Relaxed structures: Mg2Si2PAs3

In Mg2Si2PAs3, a fraction x of the Si atoms was replaced by Ge. Every composition used one cell of 16 atoms with 4 of these sites, and the atoms and the lattice relaxed.

Mg2Si2PAs3 (P1), relaxed in HSE06 (VASP):
16
Lattice="6.0006 -2.9397 -0.0059 3.2171 2.9397 5.129 -2.784 -5.8804 5.1357" pbc="T T T"
Mg 4.169 -2.945 0.691
P 4.609 -1.267 2.562
Si 2.796 -0.079 3.187
As 1.012 -1.53 3.666
Mg 5.048 -2.946 4.433
As 3.217 -4.694 5.13
As 3.217 1.186 5.129
Mg 1.386 -2.946 5.826
As -0.579 -4.471 6.599
As 5.422 -1.53 6.593
Si 3.638 -5.959 7.072
Si 3.638 -0.079 7.072
P 1.825 -1.267 7.697
Si 6.013 -3.019 8.316
As 4.229 -4.471 8.795
Mg 2.264 -2.946 9.568

Mg2Si2PAs3 (P1), relaxed in PBEsol (VASP):
16
Lattice="5.9691 -2.9542 -0.0355 3.1749 2.9542 5.1208 -2.7955 -5.9108 5.1584" pbc="T T T"
Mg 4.148 -2.958 0.677
P 4.572 -1.274 2.543
Si 2.765 -0.081 3.177
As 0.986 -1.54 3.673
Mg 4.994 -2.959 4.409
As 3.174 -4.716 5.122
As 3.175 1.194 5.121
Mg 1.354 -2.959 5.835
As -0.606 -4.495 6.607
As 5.363 -1.54 6.571
Si 3.583 -5.991 7.067
Si 3.584 -0.081 7.066
P 1.777 -1.275 7.7
Si 5.939 -3.036 8.299
As 4.16 -4.495 8.795
Mg 2.199 -2.96 9.566

Mg2Si2PAs3 (P1), relaxed in r2SCAN (VASP):
16
Lattice="6.0075 -2.9404 -0.0042 3.2222 2.9405 5.1323 -2.7861 -5.8825 5.1379" pbc="T T T"
Mg 4.174 -2.947 0.693
P 4.615 -1.27 2.564
Si 2.8 -0.079 3.189
As 1.013 -1.531 3.672
Mg 5.055 -2.947 4.436
As 3.222 -4.691 5.133
As 3.222 1.191 5.133
Mg 1.388 -2.948 5.83
As -0.576 -4.473 6.598
As 5.431 -1.531 6.593
Si 3.644 -5.961 7.077
Si 3.644 -0.08 7.076
P 1.829 -1.271 7.701
Si 6.022 -3.02 8.322
As 4.234 -4.472 8.805
Mg 2.269 -2.948 9.573

Mg4Si3GeP2As6 (P1), relaxed in PBEsol (VASP):
16
Lattice="6.0202 -2.9563 -0.0122 3.2236 2.9592 5.1493 -2.8021 -5.9211 5.1648" pbc="T T T"
Mg 4.179 -2.987 0.703
P 4.584 -1.32 2.579
Si 2.801 -0.1 3.2
As 0.999 -1.541 3.679
Mg 5.063 -2.964 4.447
As 3.206 -4.679 5.114
As 3.221 1.186 5.142
Mg 1.39 -2.938 5.855
As -0.523 -4.535 6.614
As 5.418 -1.545 6.608
Ge 3.654 -5.998 7.109
Si 3.636 -0.08 7.099
P 1.817 -1.265 7.735
Si 6.023 -3.021 8.346
As 4.252 -4.466 8.897
Mg 2.24 -2.964 9.599

Mg4Si3GeP2As6 (P1), relaxed in r2SCAN (VASP):
16
Lattice="6.0546 -2.9441 0.0147 3.265 2.9469 5.1596 -2.7946 -5.8958 5.1476" pbc="T T T"
Mg 4.203 -2.972 0.714
P 4.619 -1.316 2.601
Si 2.83 -0.1 3.213
As 1.02 -1.534 3.681
Mg 5.116 -2.953 4.472
As 3.25 -4.657 5.123
As 3.262 1.185 5.153
Mg 1.417 -2.933 5.85
As -0.502 -4.517 6.609
As 5.482 -1.535 6.627
Ge 3.705 -5.971 7.119
Si 3.69 -0.078 7.108
P 1.863 -1.263 7.734
Si 6.098 -3.007 8.365
As 4.318 -4.443 8.904
Mg 2.303 -2.953 9.607

Mg2SiGePAs3 (P1), relaxed in HSE06 (VASP):
16
Lattice="6.1034 -2.9551 0.0334 3.3034 2.95 5.1877 -2.7922 -5.8993 5.1518" pbc="T T T"
Mg 4.251 -2.96 0.725
P 4.747 -1.309 2.596
Ge 2.858 -0.077 3.227
As 1.009 -1.572 3.714
Mg 5.169 -2.96 4.495
As 3.322 -4.678 5.232
As 3.318 1.224 5.233
Mg 1.455 -2.957 5.878
As -0.554 -4.448 6.593
As 5.546 -1.501 6.628
Si 3.749 -5.985 7.145
Si 3.745 -0.083 7.146
P 1.951 -1.306 7.749
Ge 6.165 -3.029 8.413
As 4.316 -4.524 8.901
Mg 2.373 -2.957 9.648

Mg2SiGePAs3 (P1), relaxed in PBEsol (VASP):
16
Lattice="6.0742 -2.9681 0.0079 3.2659 2.9628 5.1794 -2.8009 -5.9263 5.1702" pbc="T T T"
Mg 4.233 -2.971 0.714
P 4.714 -1.314 2.58
Ge 2.829 -0.079 3.217
As 0.984 -1.58 3.72
Mg 5.121 -2.971 4.472
As 3.287 -4.698 5.225
As 3.283 1.23 5.225
Mg 1.428 -2.969 5.885
As -0.578 -4.471 6.597
As 5.493 -1.51 6.606
Si 3.701 -6.014 7.14
Si 3.698 -0.085 7.14
P 1.909 -1.312 7.751
Ge 6.099 -3.045 8.396
As 4.254 -4.546 8.899
Mg 2.316 -2.969 9.643

Mg2SiGePAs3 (P1), relaxed in r2SCAN (VASP):
16
Lattice="6.1072 -2.9563 0.033 3.305 2.951 5.1895 -2.7946 -5.9023 5.1548" pbc="T T T"
Mg 4.253 -2.962 0.725
P 4.752 -1.312 2.597
Ge 2.858 -0.077 3.229
As 1.006 -1.574 3.72
Mg 5.172 -2.962 4.496
As 3.324 -4.676 5.235
As 3.321 1.229 5.236
Mg 1.455 -2.959 5.881
As -0.554 -4.45 6.592
As 5.55 -1.502 6.626
Si 3.751 -5.989 7.148
Si 3.747 -0.084 7.149
P 1.953 -1.309 7.752
Ge 6.167 -3.031 8.417
As 4.315 -4.528 8.909
Mg 2.373 -2.96 9.652

Mg4SiGe3P2As6 (P1), relaxed in PBEsol (VASP):
16
Lattice="6.1243 -2.9708 0.031 3.3137 2.9681 5.2077 -2.8078 -5.9382 5.1775" pbc="T T T"
Mg 4.263 -3.002 0.739
P 4.724 -1.36 2.616
Ge 2.865 -0.099 3.241
As 0.996 -1.582 3.727
Mg 5.187 -2.977 4.51
As 3.316 -4.662 5.216
As 3.33 1.223 5.247
Mg 1.462 -2.948 5.906
As -0.496 -4.512 6.607
As 5.547 -1.515 6.643
Ge 3.77 -6.023 7.181
Si 3.75 -0.084 7.174
P 1.949 -1.302 7.787
Ge 6.181 -3.031 8.443
As 4.345 -4.519 9
Mg 2.358 -2.973 9.676

Mg2Ge2PAs3 (P1), relaxed in HSE06 (VASP):
16
Lattice="6.2027 -2.9627 0.0747 3.3945 2.9629 5.2456 -2.8088 -5.9266 5.1717" pbc="T T T"
Mg 4.319 -2.97 0.761
P 4.799 -1.344 2.661
Ge 2.927 -0.079 3.269
As 1.062 -1.542 3.795
Mg 5.277 -2.97 4.559
As 3.394 -4.662 5.246
As 3.394 1.264 5.246
Mg 1.511 -2.97 5.933
As -0.476 -4.505 6.622
As 5.727 -1.542 6.697
Ge 3.861 -6.006 7.223
Ge 3.862 -0.08 7.222
P 1.99 -1.345 7.832
Ge 6.321 -3.042 8.515
As 4.456 -4.505 9.041
Mg 2.469 -2.971 9.731

Mg2Ge2PAs3 (P1), relaxed in PBEsol (VASP):
16
Lattice="6.1751 -2.9732 0.0545 3.3625 2.9735 5.2362 -2.8149 -5.951 5.1852" pbc="T T T"
Mg 4.302 -2.978 0.755
P 4.769 -1.348 2.646
Ge 2.902 -0.08 3.26
As 1.042 -1.55 3.8
Mg 5.233 -2.98 4.537
As 3.361 -4.68 5.239
As 3.362 1.269 5.238
Mg 1.488 -2.98 5.938
As -0.494 -4.526 6.622
As 5.682 -1.551 6.675
Ge 3.821 -6.032 7.217
Ge 3.822 -0.083 7.215
P 1.955 -1.35 7.83
Ge 6.264 -3.056 8.498
As 4.403 -4.525 9.038
Mg 2.419 -2.983 9.721

Mg2Ge2PAs3 (P1), relaxed in r2SCAN (VASP):
16
Lattice="6.2045 -2.9636 0.0733 3.3942 2.9637 5.2457 -2.8111 -5.9288 5.1737" pbc="T T T"
Mg 4.32 -2.971 0.761
P 4.8 -1.348 2.66
Ge 2.927 -0.079 3.27
As 1.059 -1.542 3.8
Mg 5.277 -2.972 4.558
As 3.394 -4.659 5.247
As 3.394 1.269 5.246
Mg 1.509 -2.972 5.934
As -0.476 -4.507 6.62
As 5.729 -1.543 6.692
Ge 3.861 -6.008 7.223
Ge 3.862 -0.08 7.223
P 1.989 -1.349 7.833
Ge 6.321 -3.044 8.516
As 4.453 -4.507 9.046
Mg 2.467 -2.972 9.731
